Relaxed structures: Se

One point defect at a time was put into pure Se: Se vacancy; H interstitial; O interstitial. The perfect cell has 27 atoms. Its lattice was held, and the atoms relaxed.

A neutral H interstitial in Se (P3121), 27-atom cell, relaxed in PBE+D3(BJ) (VASP):
28
Lattice="6.0955 -3.5193 -5.1343 0 -7.0385 5.1343 -6.0955 -3.5193 -5.1343" pbc="T T T"
Se 0.489 -7.964 -8.56
Se 0.602 -6.19 -6.885
Se 1.115 -10.629 -5.183
Se -0.911 -7.049 -5.177
Se -3.023 -3.565 -5.156
Se 0.963 -3.597 -5.154
Se 3.094 -7.11 -5.112
Se 4.871 -3.724 -4.887
Se -3.307 -7.754 -3.502
Se -1.495 -11.538 -3.439
Se 2.596 -11.488 -3.444
Se 4.621 -8.004 -3.408
Se 0.554 -7.943 -3.44
Se 2.441 -4.503 -3.418
Se -1.505 -4.4 -3.417
H -4.494 -8.903 -2.623
Se 2.546 -2.696 -1.752
Se -1.47 -9.752 -1.743
Se 2.559 -9.775 -1.707
Se 4.608 -6.253 -1.705
Se 0.556 -6.194 -1.738
Se -3.448 -6.082 -1.701
Se -1.469 -2.656 -1.667
Se -0.986 -7.1 -0.023
Se 3.091 -7.111 0.005
Se 1.083 -3.541 -0.012
Se 0.512 -7.99 1.667
Se 0.534 -6.243 3.346
